Triclinic SrCo2Ge2O8 from first principles

The starting structure is that of BaAl2Si2O8 (P-3), with Al replaced by Co, Ba replaced by Sr, and Si replaced by Ge.

Method
VASP relaxed the atoms and the lattice in PBE+U, with PBE PAW potentials (O, Co, Ge_d, Sr_sv), a 520 eV cutoff, Gaussian smearing of 0.05 eV, U = 3.32 eV on Co d and 5×5×3 k-points along the computed cell's own vectors. r2SCAN was run once at that geometry, with no U, from the same starting spins. The spins are collinear and spin–orbit coupling is left out, so no moment has an orbital part. An atom's moment is the part within a sphere round it, so the atoms' moments needn't add up to the cell's. In a test, such moments on V to Ni lay typically 0.2 to 0.4 μB from measured ordered moments. In a test, a search of spin orders like the one below ended with antiparallel spins for three in four known antiferromagnets, and with parallel ones for seven in eight ferromagnets.

Computing times, on virtual CPUs of a shared server
Method | k-points | Work | Runs | Total CPU time
PBE+U (VASP) | 5×5×3 | 1 cell of 13 atoms, relaxed | 38 | 14 h
r2SCAN (VASP) | 5×5×3 | 1 cell of 13 atoms, fixed geometry | 1 | 3.3 h
A total includes any relaxation, mostly from another method's geometry, and further runs for band edges, spin states, other properties or references, whose cells and meshes can differ.

The PBE+U formation energy is against the pure elements, each relaxed by the same method but with no U on Co. It includes the fitted corrections of Wang et al. (2021) that the Materials Project uses: −0.687 eV for each O and −1.638 eV for each Co. In a test on known compounds, such values lay typically 0.05 eV per atom from measured enthalpies, and over 0.18 in one case of ten. It doesn't show whether the crystal is stable against other compounds.

Structure
The crystal is triclinic, P1 (No. 1), with a = 5.402 Å, b = 5.449 Å, c = 7.955 Å, α = 91.1°, β = 90.6°, γ = 119.6°. These and the sites are of the conventional cell, and the computed one has 13 atoms.

Element | Site | Position | Spin moment in PBE+U (μB) | Spin moment in r2SCAN (μB)
O | 1a | 0.6071, 0.3211, 0.5116 | 0.26 | 0.28
O | 1a | 0.2913, 0.6788, 0.4905 | 0.26 | 0.28
O | 1a | 0.3966, 0.9992, 0.1895 | 0.16 | 0.18
O | 1a | 0.0174, 0.3928, 0.1877 | 0.17 | 0.19
O | 1a | 0.6404, 0.6411, 0.2115 | 0.14 | 0.15
O | 1a | 0.6312, 0.9970, 0.7960 | 0.14 | 0.15
O | 1a | 0.9902, 0.6026, 0.8052 | 0.16 | 0.18
O | 1a | 0.3876, 0.3755, 0.8205 | 0.17 | 0.19
Co | 1a | 0.6893, 0.3403, 0.2962 | 3.04 | 3.00
Co | 1a | 0.3281, 0.6423, 0.7082 | 3.04 | 2.99
Ge | 1a | 0.6584, 0.3178, 0.7311 | 0.04 | 0.04
Ge | 1a | 0.3459, 0.6770, 0.2722 | 0.04 | 0.04
Sr | 1a | 0.9977, 0.9885, 0.0021 | 0.01 | 0.01

Results
Property | Method and value
Net spin moment of the 13-atom cell | PBE+U gives 8.00 μB, r2SCAN gives 8.00 μB
Formation energy | PBE+U gives −1.992 eV/atom
Volume | PBE+U gives 15.65 Å³ per atom

In PBE+U the state given has parallel spins, and a gap at the computed k-points. Its spins started with sizes of 0.6 μB on Co. The crystal was first relaxed from a start with parallel spins, and two other patterns of signs were then tried at that geometry. The first state was taken further. The nearest other had antiparallel spins that cancel, and lay within 1 meV per atom of Co of it, above or below. So small a difference leaves the true order open. While the symmetry was kept, the lowest of these states had partly filled d levels and no gap. So it was relaxed again with no symmetry, which lets the d orbitals fill otherwise. That lowered it by 52 meV per atom, and gave the structure and values here. The orders weren't compared again. Any distortions of under 0.02 Å were then averaged out. The crystal started in the space group P-3 and ended in P1. That change may belong to this one state at 0 K, and need not be seen in a sample.